Tetragonal Na2MnI5Br from first principles

Na2MnI5Br was derived from Rb2MnCl5Br (I4mm) by replacing Cl by I, then replacing Rb by Na.

r2SCAN: meta-GGA DFT (our DFT code), gave the structure
HSE06: hybrid DFT (our DFT code), relaxed for itself
PBEsol: plane-wave DFT (our DFT code), relaxed for itself

Computing times, on virtual CPUs of a shared AMD EPYC server
Method | k-points | One run
r2SCAN (our DFT code) | 6×6×6 | 4.2 min on 4 CPUs
PBEsol (our DFT code) | 6×6×6 | 2.6 min on 1 CPU
r2SCAN (our DFT code, second run) | 6×6×6 | 1.7 min on 2 CPUs
HSE06 (our DFT code) | 6×6×6 | 2.3 min on 16 CPUs
PBEsol+DMFT (w2dynamics) | 6×6×6 | not given
One run is the wall time to compute the 9-atom cell from scratch, at fixed geometry with those k-points, plus any analysis of its bands, orbitals and charges, which differs between methods. DMFT's k-points and times are for primitive cells, which can have fewer atoms, and one run covers its bands and all the iterations of its loop.

A machine-learned potential finds that this structure, once disturbed, distorts and gains at least 55 meV per atom. The formation energy's elemental references include the Br2 molecule, the I2 molecule and antiferromagnetic fcc Mn. Bulk Na2MnI5Br was computed with parallel spins. At its relaxed geometry under PBEsol, the lower of two antiparallel starts ends within 15 meV per magnetic atom, so the true order is left open.

The crystal is tetragonal (I4mm). Its primitive cell in extended XYZ format, in Å:
9
Lattice="-3.9835 3.9835 5.5537 3.9835 -3.9835 5.5537 3.9835 3.9835 -5.5537" pbc="T T T"
I 0 0 10.683
I -1.936 1.936 8.045
I 1.936 1.936 8.045
I 1.936 -1.936 8.045
I 2.048 2.048 2.491
Mn 0 0 7.99
Br 0 0 5.555
Na 0 3.984 0.894
Na 3.984 0 0.894

At 0 K, r2SCAN finds it unstable, with imaginary vibration at the zone centre (down to 35i cm⁻¹).

Property | Method and value
Formation energy (eV/atom) | r2SCAN gives −0.995, HSE06 gives −0.859, PBEsol gives −0.852
Spin moment per atom (μB) | r2SCAN gives 0.34, HSE06 gives 0.33, PBEsol gives 0.34
Volume per atom (Å³) | r2SCAN gives 39.17, HSE06 gives 41.45, PBEsol gives 35.89
Highest TO phonon at Γ (cm⁻¹) | r2SCAN gives 250, PBEsol gives 253

It has no band gap in r2SCAN. It has none in HSE06 either. Local-orbital LDA in the program CP2K has no result, as it relaxes the crystal to another structure. Dynamical mean-field theory (PBEsol+DMFT in w2dynamics; U = 6.8 eV and J = 0.76 eV on Mn d; a static U of 3 eV on Br p and 3 eV on I p) describes the paramagnet at 600 K. Such results depend on U and J, and a gap is typically 0.6 eV off. The paramagnet is an insulator, whose states are 1% Mn d just below the gap and 24% just above. It has a gap of about 0.4 eV and unscreened d moments of up to 3.7 μB.